Monoclinic YHTe2 from first principles

YHTe2 was derived from YHSe2 (P21/m) by replacing Se by Te.

The geometry is from HSE06+D3 (VASP, 520 eV cutoff) under symmetry constraints. Values from r2SCAN+D3(BJ) (our DFT code) and the machine-learned potential PET-OMAD-S+D3(BJ) follow a separate relaxation.

Computing times, on virtual CPUs of a shared AMD EPYC server
Method | k-points | One run
HSE06+D3 (VASP) | 3×3×2 | not given
r2SCAN+D3(BJ) (our DFT code) | 5×6×3 | 60 s on 1 CPU
GLLB-SC (GPAW) | 5×6×3 | not given
DD-PBE0 (VASP) | 3×4×2 | not given
PET-OMAD-S+D3(BJ) | n/a | under 1 s on 1 CPU
One run is the wall time to compute the 8-atom cell from scratch, at fixed geometry with those k-points, plus any analysis of its bands, orbitals and charges, which differs between methods. One run of DD-PBE0 (VASP) leaves out the run for its permittivity. Semilocal runs correct the energies, forces and stresses of HSE06+D3 (VASP) for a coarse k-mesh, and a single run's time leaves them out.

Spin-orbit coupling is left out of the properties listed below, though the crystal holds Te. HSE06+D3 (VASP): In tests on layered crystals, this functional mostly had a layer's own lattice within 1%, but put the layers 2 to 3% too far apart. The HSE06+D3 k-mesh is coarse, which can put its gap about 0.1 eV off.

The crystal is monoclinic (P21/m). Its primitive cell in POSCAR format:
YHTe2
1.0
6.0641 0 0.0288
0 4.3894 0
-0.266 0 9.0935
H Te Y
2 4 2
Direct
0.0073 0.75 0.8883
0.9927 0.25 0.1117
0.746 0.75 0.3812
0.254 0.25 0.6188
0.7347 0.75 0.8636
0.2653 0.25 0.1364
0.2462 0.75 0.3761
0.7538 0.25 0.6239

At 0 K, HSE06+D3 finds no imaginary vibration at the zone centre.

Band gap (eV): HSE06+D3 gives 1.37, r2SCAN+D3(BJ) gives 0.96
Formation energy (eV/atom): r2SCAN+D3(BJ) gives −0.968, PET-OMAD-S+D3(BJ) gives −0.757
Volume per atom (Å³): HSE06+D3 gives 30.26, r2SCAN+D3(BJ) gives 29.51, PET-OMAD-S+D3(BJ) gives 26.08
Bulk modulus (GPa): PET-OMAD-S+D3(BJ) gives 28
Harmonic-mean electron mass (m_e): r2SCAN+D3(BJ) gives 0.632
Harmonic-mean hole mass (m_e): r2SCAN+D3(BJ) gives 0.38

In HSE06+D3 the gap is indirect; the valence edge is mainly Te p. VdW-DF2 in the program VASP disagrees on the harmonic-mean electron mass, giving 0.864 m_e. rVV10 in our DFT code disagrees on the band gap, giving 0.53 eV.